Relaxed structures: GeSe2

In GeSe2, one Se atom in 32 was replaced by Te or I. All runs used one cell of 48 atoms, in which the atoms and the lattice relaxed.

Te substituting for Se in GeSe2 (I-42d), 1 in 32, relaxed in HSE06:
{"group": "C2", "cell": {"a": 22.536, "b": 12.045, "c": 12.084, "beta": 122.12}, "sites": [["Ge", "4c", 0.0623, 0.0624, 0.6882], ["Ge", "4c", 0.0624, 0.5624, 0.186], ["Ge", "4c", 0.0628, 0.0615, 0.1873], ["Ge", "4c", 0.0652, 0.5632, 0.6964], ["Ge", "4c", 0.187, 0.3116, 0.8117], ["Ge", "4c", 0.1875, 0.3124, 0.3124], ["Ge", "4c", 0.1882, 0.8117, 0.3131], ["Ge", "4c", 0.1891, 0.8123, 0.8166], ["Se", "2a", 0, 0.1761, 0], ["Se", "2a", 0, 0.6783, 0], ["Se", "2b", 0, 0.1765, 0.5], ["Se", "4c", 0.0002, 0.9464, 0.25], ["Se", "4c", 0.0016, 0.4468, 0.7557], ["Se", "4c", 0.1238, 0.1879, 0.8645], ["Se", "4c", 0.1244, 0.1872, 0.3639], ["Se", "4c", 0.1249, 0.6865, 0.3641], ["Se", "4c", 0.1251, 0.4385, 0.6374], ["Se", "4c", 0.1256, 0.4371, 0.1351], ["Se", "4c", 0.126, 0.9367, 0.1359], ["Se", "4c", 0.1269, 0.938, 0.6395], ["Se", "4c", 0.1293, 0.6868, 0.8749], ["Se", "4c", 0.2486, 0.4278, 0.9976], ["Se", "4c", 0.249, 0.1961, 0.7484], ["Se", "4c", 0.2498, 0.4269, 0.4999], ["Se", "4c", 0.2499, 0.1972, 0.2495], ["Te", "2b", 0, 0.6939, 0.5]]}

Te substituting for Se in GeSe2 (I-42d), 1 in 32, relaxed in PBEsol:
{"group": "C2", "cell": {"a": 22.45, "b": 11.605, "c": 11.636, "beta": 120.92}, "sites": [["Ge", "4c", 0.0622, 0.5627, 0.1862], ["Ge", "4c", 0.0623, 0.0626, 0.6886], ["Ge", "4c", 0.0629, 0.061, 0.1876], ["Ge", "4c", 0.0652, 0.5633, 0.6957], ["Ge", "4c", 0.1868, 0.3112, 0.8111], ["Ge", "4c", 0.1873, 0.3124, 0.3127], ["Ge", "4c", 0.1882, 0.8115, 0.3128], ["Ge", "4c", 0.1893, 0.8121, 0.8171], ["Se", "2a", 0, 0.1849, 0], ["Se", "2a", 0, 0.6879, 0], ["Se", "2b", 0, 0.1858, 0.5], ["Se", "4c", 0.0004, 0.9363, 0.2507], ["Se", "4c", 0.0018, 0.4377, 0.7554], ["Se", "4c", 0.1235, 0.1885, 0.874], ["Se", "4c", 0.1242, 0.1871, 0.3734], ["Se", "4c", 0.1245, 0.6874, 0.3733], ["Se", "4c", 0.1253, 0.437, 0.1258], ["Se", "4c", 0.1254, 0.4385, 0.6276], ["Se", "4c", 0.1261, 0.9368, 0.1264], ["Se", "4c", 0.1274, 0.9388, 0.6312], ["Se", "4c", 0.1294, 0.6862, 0.884], ["Se", "4c", 0.2483, 0.4369, 0.9971], ["Se", "4c", 0.2489, 0.1861, 0.748], ["Se", "4c", 0.2498, 0.1879, 0.2498], ["Se", "4c", 0.2498, 0.4363, 0.5002], ["Te", "2b", 0, 0.7048, 0.5]]}

Te substituting for Se in GeSe2 (I-42d), 1 in 32, relaxed in r2SCAN:
{"group": "C2", "cell": {"a": 22.504, "b": 11.941, "c": 11.976, "beta": 121.86}, "sites": [["Ge", "4c", 0.0623, 0.0626, 0.6883], ["Ge", "4c", 0.0625, 0.5624, 0.186], ["Ge", "4c", 0.0628, 0.0614, 0.1874], ["Ge", "4c", 0.0651, 0.5631, 0.6963], ["Ge", "4c", 0.1869, 0.3114, 0.8116], ["Ge", "4c", 0.1875, 0.3124, 0.3125], ["Ge", "4c", 0.1882, 0.8118, 0.313], ["Ge", "4c", 0.1891, 0.8124, 0.8167], ["Se", "2a", 0, 0.1784, 0], ["Se", "2a", 0, 0.6807, 0], ["Se", "2b", 0, 0.179, 0.5], ["Se", "4c", 0.0003, 0.9438, 0.2503], ["Se", "4c", 0.0015, 0.4443, 0.7555], ["Se", "4c", 0.1238, 0.188, 0.8671], ["Se", "4c", 0.1244, 0.1871, 0.3664], ["Se", "4c", 0.1251, 0.6866, 0.3665], ["Se", "4c", 0.1251, 0.4383, 0.6349], ["Se", "4c", 0.1256, 0.4369, 0.1326], ["Se", "4c", 0.1259, 0.9367, 0.1333], ["Se", "4c", 0.1273, 0.9388, 0.6376], ["Se", "4c", 0.1292, 0.6868, 0.8771], ["Se", "4c", 0.2486, 0.4301, 0.9974], ["Se", "4c", 0.2489, 0.1936, 0.7481], ["Se", "4c", 0.2498, 0.4295, 0.5], ["Se", "4c", 0.25, 0.1948, 0.2497], ["Te", "2b", 0, 0.6965, 0.5]]}

I substituting for Se in GeSe2 (I-42d), 1 in 32, spin-polarized, relaxed in HSE06:
{"group": "C2", "cell": {"a": 22.555, "b": 12.007, "c": 12.211, "beta": 121.45}, "sites": [["Ge", "4c", 0.0615, 0.0614, 0.6867], ["Ge", "4c", 0.0626, 0.5626, 0.1813], ["Ge", "4c", 0.0632, 0.0615, 0.1865], ["Ge", "4c", 0.0738, 0.5672, 0.7289], ["Ge", "4c", 0.1871, 0.3118, 0.8117], ["Ge", "4c", 0.1886, 0.3132, 0.3115], ["Ge", "4c", 0.189, 0.8118, 0.3166], ["Ge", "4c", 0.1912, 0.8143, 0.824], ["I", "2b", 0, 0.6698, 0.5], ["Se", "2a", 0, 0.1741, 0], ["Se", "2a", 0, 0.6801, 0], ["Se", "2b", 0, 0.1746, 0.5], ["Se", "4c", 0.0017, 0.9464, 0.2516], ["Se", "4c", 0.0042, 0.4459, 0.7685], ["Se", "4c", 0.1228, 0.1864, 0.8609], ["Se", "4c", 0.1231, 0.1893, 0.3588], ["Se", "4c", 0.1234, 0.6842, 0.3601], ["Se", "4c", 0.1261, 0.9321, 0.6431], ["Se", "4c", 0.1263, 0.4443, 0.6491], ["Se", "4c", 0.1287, 0.9362, 0.1408], ["Se", "4c", 0.129, 0.4384, 0.1366], ["Se", "4c", 0.1388, 0.6936, 0.9019], ["Se", "4c", 0.2456, 0.4295, 0.9941], ["Se", "4c", 0.2465, 0.1967, 0.7418], ["Se", "4c", 0.2494, 0.9263, 0.5019], ["Se", "4c", 0.25, 0.6976, 0.7536]]}

I substituting for Se in GeSe2 (I-42d), 1 in 32, spin-polarized, relaxed in PBEsol:
{"group": "C2", "cell": {"a": 22.566, "b": 11.498, "c": 11.601, "beta": 120.24}, "sites": [["Ge", "4c", 0.0616, 0.4376, 0.1876], ["Ge", "4c", 0.0632, 0.4367, 0.6869], ["Ge", "4c", 0.0633, 0.9356, 0.6832], ["Ge", "4c", 0.0716, 0.937, 0.2222], ["Ge", "4c", 0.187, 0.6854, 0.3104], ["Ge", "4c", 0.1886, 0.1872, 0.8148], ["Ge", "4c", 0.1889, 0.6878, 0.8123], ["Ge", "4c", 0.1901, 0.1893, 0.3211], ["I", "2a", 0, 0.0691, 0], ["Se", "2a", 0, 0.5625, 0], ["Se", "2b", 0, 0.0634, 0.5], ["Se", "2b", 0, 0.5618, 0.5], ["Se", "4c", 0.0004, 0.8077, 0.2591], ["Se", "4c", 0.0016, 0.3105, 0.7526], ["Se", "4c", 0.123, 0.5633, 0.3734], ["Se", "4c", 0.1247, 0.5636, 0.8727], ["Se", "4c", 0.1251, 0.0582, 0.8724], ["Se", "4c", 0.1257, 0.817, 0.1322], ["Se", "4c", 0.1266, 0.3102, 0.6263], ["Se", "4c", 0.1277, 0.3128, 0.1324], ["Se", "4c", 0.1281, 0.8117, 0.6242], ["Se", "4c", 0.1328, 0.0714, 0.4028], ["Se", "4c", 0.2468, 0.8143, 0.494], ["Se", "4c", 0.2468, 0.5594, 0.2414], ["Se", "4c", 0.2487, 0.0613, 0.2506], ["Se", "4c", 0.2494, 0.3135, 0.001]]}

I substituting for Se in GeSe2 (I-42d), 1 in 32, spin-polarized, relaxed in r2SCAN:
{"group": "C2", "cell": {"a": 22.548, "b": 11.888, "c": 12.068, "beta": 121.15}, "sites": [["Ge", "4c", 0.0614, 0.0619, 0.6869], ["Ge", "4c", 0.0629, 0.562, 0.1818], ["Ge", "4c", 0.0633, 0.0613, 0.1865], ["Ge", "4c", 0.0733, 0.5667, 0.7283], ["Ge", "4c", 0.1867, 0.3116, 0.8109], ["Ge", "4c", 0.1888, 0.3131, 0.3116], ["Ge", "4c", 0.1891, 0.812, 0.3164], ["Ge", "4c", 0.1908, 0.8141, 0.8239], ["I", "2b", 0, 0.676, 0.5], ["Se", "2a", 0, 0.1767, 0], ["Se", "2a", 0, 0.6819, 0], ["Se", "2b", 0, 0.178, 0.5], ["Se", "4c", 0.0018, 0.9437, 0.2521], ["Se", "4c", 0.0031, 0.4428, 0.7661], ["Se", "4c", 0.1229, 0.1866, 0.8642], ["Se", "4c", 0.1237, 0.1888, 0.362], ["Se", "4c", 0.124, 0.6839, 0.3632], ["Se", "4c", 0.1257, 0.4438, 0.645], ["Se", "4c", 0.1265, 0.9334, 0.641], ["Se", "4c", 0.1284, 0.9357, 0.1372], ["Se", "4c", 0.1289, 0.4379, 0.1335], ["Se", "4c", 0.138, 0.6942, 0.9042], ["Se", "4c", 0.2457, 0.1939, 0.7398], ["Se", "4c", 0.2459, 0.4318, 0.9937], ["Se", "4c", 0.2494, 0.6949, 0.7528], ["Se", "4c", 0.2494, 0.9294, 0.5019]]}
